Monoclinic Sc2Pd4Zn3 from first principles

This crystal was built from Sc2Pt4Zn3 (C2/m) by replacing Pt by Pd.

How was it computed?
VASP relaxed the cell in r2SCAN, with PBE PAW potentials (Sc_sv, Zn, Pd), a 450 eV cutoff, Gaussian smearing of 0.1 eV. A copy was also relaxed with PBEsol (VASP) and the machine-learned potential PET-OMat-S.

Computing times, on virtual CPUs of a shared Intel Xeon server
Method | k-points | One run
r2SCAN (VASP) | 8×8×4 | 2.9 min on 8 CPUs
PBEsol (VASP) | 8×8×4 | 2.5 min on 2 CPUs
PET-OMat-S | n/a | under 1 s on 1 CPU
One run is the wall time to compute the 9-atom cell from scratch, at fixed geometry with those k-points, plus any analysis of its bands, orbitals and charges, which differs between methods.

Optical values are for the mean permittivity over polarisations, from direct transitions, broadened by 0.1 eV or more, and lack excitons, local fields and phonons. They have a k-mesh of their own (12×12×6), which can leave them a few per cent off. Free electrons have Gaussian fillings of 0.2 eV here, and an assumed damping of 0.1 eV. In tests on known metals, the reflectance of orange or red light was typically 5 points off, but up to 30 in coloured ones such as copper and gold. In tests on known crystals, the index and extinction at 193 nm were typically 0.1 off, and at times 0.6. The density of states is a broadened average over interpolated bands, and can be 20% or more from the value at the Fermi level itself.

Where are the atoms?
The crystal is monoclinic (C2/m). Its primitive cell in POSCAR format:
Sc2Pd4Zn3
1.0
4.2033 -2.0528 0.0876
4.2033 2.0528 0.0876
-2.0503 0 8.0755
Sc Zn Pd
2 3 4
Direct
0.3197 0.3197 0.7771
0.6803 0.6803 0.2229
0 0 0
0.3485 0.3485 0.4401
0.6515 0.6515 0.5599
0.0228 0.0228 0.3378
0.9772 0.9772 0.6622
0.3416 0.3416 0.1109
0.6584 0.6584 0.8891

What does the calculation predict?
Property | r2SCAN | PBEsol | PET-OMat-S
Formation energy (eV/atom) | −0.737 | −0.718 | −0.715
Volume per atom (Å³) | 15.57 | 15.19 | 15.97
Reflectance at 589 nm (%) | 55.8 | 53.9 | n/a
Refractive index at 589 nm | 2.30 | 2.59 | n/a
Extinction coefficient at 193 nm | 2.05 | 2.16 | n/a
Bulk modulus (GPa) | n/a | n/a | 116
Density of states within 0.4 eV of E_F (states/eV per atom) | 0.34 | 0.36 | n/a

It has no band gap in r2SCAN.

What is known of its stability?
At 0 K, PET-OMat-S finds no imaginary vibration in a supercell of 72 atoms.